Relaxed structures: Ru11Co

In Ru11Co, every Co atom was replaced by Mo or Rh. Each began in the structure of Ru11Co, and the atoms and the lattice relaxed within its symmetry.

Ru11Co (Pmm2), spin-polarized, relaxed in rVV10 (VASP):
{"group": "Pmm2", "cell": {"a": 2.737, "b": 12.872, "c": 4.724}, "sites": [["Co", "1c", 0.5, 0, 0.6657], ["Ru", "1a", 0, 0, 0.168], ["Ru", "1b", 0, 0.5, 0.8333], ["Ru", "1d", 0.5, 0.5, 0.333], ["Ru", "2g", 0, 0.1629, 0.8275], ["Ru", "2g", 0, 0.3311, 0.1663], ["Ru", "2h", 0.5, 0.1646, 0.3376], ["Ru", "2h", 0.5, 0.3317, 0.6686]]}

Ru11Mo (Pmm2), relaxed in rVV10 (VASP):
{"group": "Pmm2", "cell": {"a": 2.754, "b": 13.049, "c": 4.769}, "sites": [["Mo", "1c", 0.5, 0, 0.6631], ["Ru", "1a", 0, 0, 0.1696], ["Ru", "1b", 0, 0.5, 0.8323], ["Ru", "1d", 0.5, 0.5, 0.3338], ["Ru", "2g", 0, 0.1693, 0.8346], ["Ru", "2g", 0, 0.3357, 0.1699], ["Ru", "2h", 0.5, 0.1673, 0.3314], ["Ru", "2h", 0.5, 0.3343, 0.6647]]}

Ru11Rh (Pmm2), relaxed in rVV10 (VASP):
{"group": "Pmm2", "cell": {"a": 2.746, "b": 12.992, "c": 4.755}, "sites": [["Rh", "1c", 0.5, 0, 0.6671], ["Ru", "1a", 0, 0, 0.1657], ["Ru", "1b", 0, 0.5, 0.8332], ["Ru", "1d", 0.5, 0.5, 0.3327], ["Ru", "2g", 0, 0.1689, 0.8332], ["Ru", "2g", 0, 0.3329, 0.1669], ["Ru", "2h", 0.5, 0.1677, 0.3331], ["Ru", "2h", 0.5, 0.3336, 0.6674]]}
